Computed properties of Fe5Co2Ni (P42/mmc)

This crystal was derived from Fe5Co2Ni (I4/mmm; itself made from Fe5Co3 by substitution) by rearranging the Co and Ni atoms into a pattern of space group P42/mmc.

The geometry is from PBEsol (VASP, 450 eV cutoff) under symmetry constraints. Single-point runs followed with r2SCAN (VASP) and SOGGA11 (VASP). Values from the machine-learned potential SevenNet-0 follow a separate relaxation.

Computing times, on virtual CPUs of a shared Intel Xeon server
Method | k-points | One run
PBEsol (VASP) | 6×6×6 | not given
SOGGA11 (VASP) | 6×6×6 | not given
r2SCAN (VASP) | 6×6×6 | not given
SevenNet-0 | n/a | under 1 s on 1 CPU
PBEsol+DMFT (w2dynamics) | 6×6×6 | 15 min on 16 CPUs
One run is the wall time to compute the 16-atom cell from scratch, at fixed geometry with those k-points, plus any analysis of its bands, orbitals and charges, which differs between methods. DMFT's k-points and times are for primitive cells, which can have fewer atoms, and one run covers its bands and all the iterations of its loop.

SOGGA11 is a GGA of the Minnesota family, which keeps the gradient expansion to second order and was otherwise fitted to molecules. The density of states is a broadened average over interpolated bands, and can be 20% or more from the value at the Fermi level itself. The spins were started parallel, and another order may lie lower.

data_Fe5Co2Ni
_symmetry_space_group_name_H-M 'P42/mmc'
_symmetry_Int_Tables_number 131
_cell_length_a 5.591
_cell_length_b 5.591
_cell_length_c 5.646
_cell_angle_alpha 90
_cell_angle_beta 90
_cell_angle_gamma 90
loop_
_atom_site_label
_atom_site_fract_x
_atom_site_fract_y
_atom_site_fract_z
Fe1 0 0.5 0
Fe2 0.2484 0.2484 0.25
Co1 0.5 0 0
Co2 0 0 0
Ni1 0.5 0.5 0

Method | Formation energy (eV/atom) | Spin moment per atom (μB) | Volume per atom (Å³) | Density of states within 0.4 eV of E_F (states/eV per atom)
PBEsol | 0.008 | 2.17 | 11.03 | 0.90
SevenNet-0 | −0.060 | n/a | 11.52 | n/a
r2SCAN | n/a | 2.32 | n/a | 0.57
SOGGA11 | n/a | 2.10 | n/a | 1.08

It has no band gap in PBEsol, and the states at the Fermi level are mainly Fe d. Dynamical mean-field theory (PBEsol+DMFT in w2dynamics; U = 7.3 eV and J = 0.88 eV on Co d; U = 6.6 eV and J = 0.82 eV on Fe d; U = 8.5 eV and J = 0.93 eV on Ni d) describes the paramagnet at 600 K. Such results depend on U and J. The paramagnet is a bad metal, in which d electrons of Fe scatter too strongly to form quasiparticles, so it has no mass enhancement. It has unscreened d moments of up to 2.2 μB.

At 0 K, SevenNet-0 finds it unstable, with imaginary vibration at the zone centre (down to 52i cm⁻¹).